Relaxed structures: Ba2Nb5O9

In Ba2Nb5O9, one Ba atom in 4 was replaced by Rb, Cs or Hf. All runs used one cell of 32 atoms, in which the atoms and the lattice relaxed.

Rb substituting for Ba in Ba2Nb5O9 (P4/mmm), 1 in 4, relaxed in r2SCAN:
{"group": "I4mm", "cell": {"a": 5.891, "c": 24.57}, "sites": [["Ba", "2a", 0, 0, 0.417], ["Ba", "2a", 0, 0, 0.5837], ["Ba", "2a", 0, 0, 0.9181], ["Nb", "4b", 0, 0.5, 0.0008], ["Nb", "4b", 0, 0.5, 0.1674], ["Nb", "4b", 0, 0.5, 0.3322], ["Nb", "8c", 0.2499, 0.2499, 0.25], ["O", "2a", 0, 0, 0.2502], ["O", "2a", 0, 0, 0.7507], ["O", "4b", 0, 0.5, 0.0796], ["O", "4b", 0, 0.5, 0.4194], ["O", "8c", 0.2462, 0.2462, 0.6647], ["O", "8c", 0.2468, 0.2468, 0.4984], ["O", "8c", 0.2499, 0.2499, 0.8363], ["Rb", "2a", 0, 0, 0.0838]]}

Rb substituting for Ba in Ba2Nb5O9 (P4/mmm), 1 in 4, relaxed in PBEsol:
{"group": "I4mm", "cell": {"a": 5.856, "c": 24.421}, "sites": [["Ba", "2a", 0, 0, 0.4172], ["Ba", "2a", 0, 0, 0.5835], ["Ba", "2a", 0, 0, 0.9182], ["Nb", "4b", 0, 0.5, 0.0007], ["Nb", "4b", 0, 0.5, 0.1669], ["Nb", "4b", 0, 0.5, 0.3327], ["Nb", "8c", 0.2499, 0.2499, 0.25], ["O", "2a", 0, 0, 0.2502], ["O", "2a", 0, 0, 0.7507], ["O", "4b", 0, 0.5, 0.0802], ["O", "4b", 0, 0.5, 0.419], ["O", "8c", 0.2462, 0.2462, 0.6647], ["O", "8c", 0.2468, 0.2468, 0.4983], ["O", "8c", 0.2499, 0.2499, 0.8364], ["Rb", "2a", 0, 0, 0.0836]]}

Rb substituting for Ba in Ba2Nb5O9 (P4/mmm), 1 in 4, relaxed in HSE06:
{"group": "I4mm", "cell": {"a": 5.865, "c": 24.484}, "sites": [["Ba", "2a", 0, 0, 0.4171], ["Ba", "2a", 0, 0, 0.584], ["Ba", "2a", 0, 0, 0.9181], ["Nb", "4b", 0, 0.5, 0.0008], ["Nb", "4b", 0, 0.5, 0.1679], ["Nb", "4b", 0, 0.5, 0.3318], ["Nb", "8c", 0.2499, 0.2499, 0.25], ["O", "2a", 0, 0, 0.2502], ["O", "2a", 0, 0, 0.7508], ["O", "4b", 0, 0.5, 0.079], ["O", "4b", 0, 0.5, 0.4198], ["O", "8c", 0.246, 0.246, 0.6649], ["O", "8c", 0.2468, 0.2468, 0.4983], ["O", "8c", 0.2499, 0.2499, 0.8362], ["Rb", "2a", 0, 0, 0.0839]]}

Cs substituting for Ba in Ba2Nb5O9 (P4/mmm), 1 in 4, relaxed in r2SCAN:
{"group": "I4mm", "cell": {"a": 5.904, "c": 24.674}, "sites": [["Ba", "2a", 0, 0, 0.4168], ["Ba", "2a", 0, 0, 0.5836], ["Ba", "2a", 0, 0, 0.9177], ["Cs", "2a", 0, 0, 0.0836], ["Nb", "4b", 0, 0.5, 0], ["Nb", "4b", 0, 0.5, 0.1682], ["Nb", "4b", 0, 0.5, 0.3323], ["Nb", "8c", 0.25, 0.25, 0.7505], ["O", "2a", 0, 0, 0.2505], ["O", "2a", 0, 0, 0.7516], ["O", "4b", 0, 0.5, 0.0788], ["O", "4b", 0, 0.5, 0.419], ["O", "8c", 0.2438, 0.2438, 0.6659], ["O", "8c", 0.2453, 0.2453, 0.4971], ["O", "8c", 0.2498, 0.2498, 0.8364]]}

Cs substituting for Ba in Ba2Nb5O9 (P4/mmm), 1 in 4, relaxed in PBEsol:
{"group": "I4mm", "cell": {"a": 5.868, "c": 24.499}, "sites": [["Ba", "2a", 0, 0, 0.417], ["Ba", "2a", 0, 0, 0.5835], ["Ba", "2a", 0, 0, 0.9179], ["Cs", "2a", 0, 0, 0.0834], ["Nb", "4b", 0, 0.5, 0.0001], ["Nb", "4b", 0, 0.5, 0.1674], ["Nb", "4b", 0, 0.5, 0.3329], ["Nb", "8c", 0.25, 0.25, 0.2504], ["O", "2a", 0, 0, 0.2504], ["O", "2a", 0, 0, 0.7514], ["O", "4b", 0, 0.5, 0.0797], ["O", "4b", 0, 0.5, 0.4187], ["O", "8c", 0.2439, 0.2439, 0.6657], ["O", "8c", 0.2453, 0.2453, 0.4972], ["O", "8c", 0.2498, 0.2498, 0.8365]]}

Cs substituting for Ba in Ba2Nb5O9 (P4/mmm), 1 in 4, relaxed in HSE06:
{"group": "I4mm", "cell": {"a": 5.876, "c": 24.592}, "sites": [["Ba", "2a", 0, 0, 0.4169], ["Ba", "2a", 0, 0, 0.5838], ["Ba", "2a", 0, 0, 0.9177], ["Cs", "2a", 0, 0, 0.0837], ["Nb", "4b", 0, 0.5, 0], ["Nb", "4b", 0, 0.5, 0.1687], ["Nb", "4b", 0, 0.5, 0.332], ["Nb", "8c", 0.25, 0.25, 0.7505], ["O", "2a", 0, 0, 0.2505], ["O", "2a", 0, 0, 0.7516], ["O", "4b", 0, 0.5, 0.0782], ["O", "4b", 0, 0.5, 0.4194], ["O", "8c", 0.2438, 0.2438, 0.6661], ["O", "8c", 0.2454, 0.2454, 0.497], ["O", "8c", 0.2498, 0.2498, 0.8363]]}

Hf substituting for Ba in Ba2Nb5O9 (P4/mmm), 1 in 4, relaxed in r2SCAN:
{"group": "I4mm", "cell": {"a": 5.934, "c": 24.043}, "sites": [["Ba", "2a", 0, 0, 0.4149], ["Ba", "2a", 0, 0, 0.5831], ["Ba", "2a", 0, 0, 0.9176], ["Hf", "2a", 0, 0, 0.1147], ["Nb", "4b", 0, 0.5, 0.0011], ["Nb", "4b", 0, 0.5, 0.1694], ["Nb", "4b", 0, 0.5, 0.3302], ["Nb", "8c", 0.249, 0.249, 0.7475], ["O", "2a", 0, 0, 0.2516], ["O", "2a", 0, 0, 0.7551], ["O", "4b", 0, 0.5, 0.0816], ["O", "4b", 0, 0.5, 0.4195], ["O", "8c", 0.214, 0.214, 0.1562], ["O", "8c", 0.2485, 0.2485, 0.501], ["O", "8c", 0.2494, 0.2494, 0.3351]]}

Hf substituting for Ba in Ba2Nb5O9 (P4/mmm), 1 in 4, relaxed in PBEsol:
{"group": "I4mm", "cell": {"a": 5.893, "c": 23.95}, "sites": [["Ba", "2a", 0, 0, 0.4152], ["Ba", "2a", 0, 0, 0.5821], ["Ba", "2a", 0, 0, 0.9181], ["Hf", "2a", 0, 0, 0.115], ["Nb", "4b", 0, 0.5, 0.0008], ["Nb", "4b", 0, 0.5, 0.1687], ["Nb", "4b", 0, 0.5, 0.3309], ["Nb", "8c", 0.2492, 0.2492, 0.7479], ["O", "2a", 0, 0, 0.2512], ["O", "2a", 0, 0, 0.7534], ["O", "4b", 0, 0.5, 0.0819], ["O", "4b", 0, 0.5, 0.4188], ["O", "8c", 0.2163, 0.2163, 0.157], ["O", "8c", 0.248, 0.248, 0.5005], ["O", "8c", 0.2497, 0.2497, 0.3353]]}

Hf substituting for Ba in Ba2Nb5O9 (P4/mmm), 1 in 4, relaxed in r2SCAN+SOC:
{"group": "I4mm", "cell": {"a": 5.934, "c": 24.047}, "sites": [["Ba", "2a", 0, 0, 0.415], ["Ba", "2a", 0, 0, 0.5829], ["Ba", "2a", 0, 0, 0.9177], ["Hf", "2a", 0, 0, 0.1147], ["Nb", "4b", 0, 0.5, 0.0011], ["Nb", "4b", 0, 0.5, 0.1694], ["Nb", "4b", 0, 0.5, 0.3303], ["Nb", "8c", 0.2489, 0.2489, 0.7476], ["O", "2a", 0, 0, 0.2515], ["O", "2a", 0, 0, 0.7551], ["O", "4b", 0, 0.5, 0.0816], ["O", "4b", 0, 0.5, 0.4194], ["O", "8c", 0.2139, 0.2139, 0.1563], ["O", "8c", 0.2485, 0.2485, 0.5009], ["O", "8c", 0.2494, 0.2494, 0.3351]]}

Hf substituting for Ba in Ba2Nb5O9 (P4/mmm), 1 in 4, relaxed in HSE06:
{"group": "I4mm", "cell": {"a": 5.908, "c": 23.932}, "sites": [["Ba", "2a", 0, 0, 0.4143], ["Ba", "2a", 0, 0, 0.5845], ["Ba", "2a", 0, 0, 0.9167], ["Hf", "2a", 0, 0, 0.1132], ["Nb", "4b", 0, 0.5, 0.0011], ["Nb", "4b", 0, 0.5, 0.1701], ["Nb", "4b", 0, 0.5, 0.3297], ["Nb", "8c", 0.2479, 0.2479, 0.7468], ["O", "2a", 0, 0, 0.2517], ["O", "2a", 0, 0, 0.7601], ["O", "4b", 0, 0.5, 0.0812], ["O", "4b", 0, 0.5, 0.4199], ["O", "8c", 0.21, 0.21, 0.1561], ["O", "8c", 0.2481, 0.2481, 0.3348], ["O", "8c", 0.249, 0.249, 0.5011]]}
